Magnetic moments of DyFe5Al7 (Imm2)

The starting structure is Materials Project mp-1225357.

VASP relaxed the atoms and the lattice in PBE, with PBE PAW potentials (Al, Fe_pv, Dy_3), a 520 eV cutoff, Gaussian smearing of 0.1 eV and 6×6×6 k-points along the computed cell's own vectors. The spins are collinear and spin–orbit coupling is left out, so no moment has an orbital part. An atom's moment is the part within a sphere round it, so the atoms' moments needn't add up to the cell's. In a test, such moments on V to Ni lay typically 0.2 to 0.4 μB from measured ordered moments. In a test, a search of spin orders like the one below ended with antiparallel spins for three in four known antiferromagnets, and with parallel ones for seven in eight ferromagnets.

Computing times, on virtual CPUs of a shared server
Method | k-points | Work | Runs | Total CPU time
PBE (VASP) | 6×6×6 | 1 cell of 13 atoms, relaxed | 6 | 9 h
A total includes any relaxation, mostly from another method's geometry, and further runs for band edges, spin states, other properties or references, whose cells and meshes can differ.

The 4f electrons of Dy are frozen in the core, as in Dy³⁺, so no computed moment includes theirs. By Hund's rules the free ion has 10 μB, from spin and orbit together, and a crystal's field can lower that. The PBE formation energy is against the pure elements, each relaxed by the same method, and has no fitted corrections. In a test on known compounds, such values lay typically 0.05 eV per atom from measured enthalpies, and over 0.18 in one case of ten. It doesn't show whether the crystal is stable against other compounds.

The crystal is orthorhombic, Imm2 (No. 44), with a = 5.012 Å, b = 8.654 Å, c = 8.645 Å. These and the sites are of the conventional cell, and the computed one has 13 atoms.

Element | Site | Position | Spin moment in PBE, without the 4f electrons of Dy (μB)
Al | 2a | 0, 0, 0.6599 | −0.02
Al | 2a | 0, 0, 0.3401 | −0.02
Al | 4d | 0, 0.3423, 0.9916 | −0.02
Al | 2b | 0, 1/2, 0.2732 | −0.02
Al | 4d | 0, 0.2897, 0.5043 | −0.03
Fe | 8e | 0.2482, 0.2500, 0.2485 | 1.70
Fe | 2b | 1/2, 0, 0.2351 | 2.21
Dy | 2a | 0, 0, 0.0054 | −0.17

Net spin moment of the 13-atom cell, without the 4f electrons of Dy: PBE gives 8.39 μB
Formation energy: PBE gives −0.397 eV/atom
Volume: PBE gives 14.42 Å³ per atom

In PBE the state given has parallel spins, and no gap or one of under 0.1 eV. Its spins started with sizes of 3 μB on Fe. The crystal was first relaxed from a start with parallel spins, and two other patterns of signs were then tried at that geometry. The first state is the one given. The nearest other had antiparallel spins that cancel, and lay 3 meV per atom of Fe above it. So small a difference leaves the true order open. The relaxation kept the symmetry of the atoms and their starting spins. Any distortions of under 0.02 Å were then averaged out.

The measured saturation moment per atom is 0.1615 μB at 2 K (Gorbunov et al., 2013; on samples of about this composition whose sites are disordered; it includes the orbital moment).